Orthorhombic LaPdIn2Si from first principles

This crystal was derived from LaPdZn2Si (Imm2) by replacing Zn by In.

The geometry is from r2SCAN (our DFT code, 500 eV cutoff) under symmetry constraints. Values from the hybrid HSE06 (our DFT code) follow a separate relaxation.

Computing times, on virtual CPUs of a shared AMD EPYC server
Method | k-points | One run
r2SCAN (our DFT code) | 10×10×10 | 87 s on 1 CPU
r2SCAN+SOC (our DFT code) | 10×10×10 | 2.4 min on 2 CPUs
TM (VASP) | 10×10×10 | not given
HSE06 (our DFT code) | 8×8×8 | 71 s on 6 CPUs
HSEsol (our DFT code) | 8×8×8 | 66 s on 6 CPUs
One run is the wall time to compute the 5-atom cell from scratch, at fixed geometry with those k-points, plus any analysis of its bands, orbitals and charges, which differs between methods.

The plasma energy is the unscreened one, from the bands' slopes on the Fermi surface, which was sampled on a fine grid of its own, and not on the k-mesh. It is not the plasmon's energy, which is shifted by transitions between bands. Among metals that have been measured, Drude fits to optical data mostly come within 10% of such values for simple and noble metals. They are up to about 40% lower for transition metals and their compounds, and lower still for strongly correlated ones. The mean over directions is a root mean square. The resistivity is only the part that phonons cause in a perfect, ordered crystal, by the Boltzmann equation with harmonic phonons and no thermal expansion. In tests, half of 74 compounds measured 1.1 to 2 times r2SCAN's value, or 1.2 to 2.1 times PBEsol's, in part from their defects. A quarter measured more, carbides often several times as much, and a few about a third less than was computed. The mean over directions is the inverse of the mean conductivity, and is near a polycrystal's value. HSE06 tends to make a metal's bands too wide and its moments too large, so a GGA is often nearer to measurement.

The crystal is orthorhombic (Imm2). Its primitive cell in extended XYZ format, in Å:
5
Lattice="-4.3097 0 0 0 4.4409 0 2.1548 -2.2204 -5.8009" pbc="T T T"
Si -2.155 2.22 -1.295
In 0 0 -4.486
In 0 2.22 -2.846
Pd -2.155 0 -2.596
La 0 0 -0.12

Method | Formation energy (eV/atom) | Volume per atom (Å³) | Resistivity from phonons at 300 K (mean over directions), in μΩ cm | Drude plasma energy (mean over directions), in eV
r2SCAN | −0.627 | 22.20 | 34.3 | 3.52
HSE06 | −0.680 | 22.10 | n/a | n/a

It has no band gap in r2SCAN. It has none in HSE06 or HSEsol either.

At 0 K, r2SCAN finds no imaginary vibration in a supercell of 135 atoms.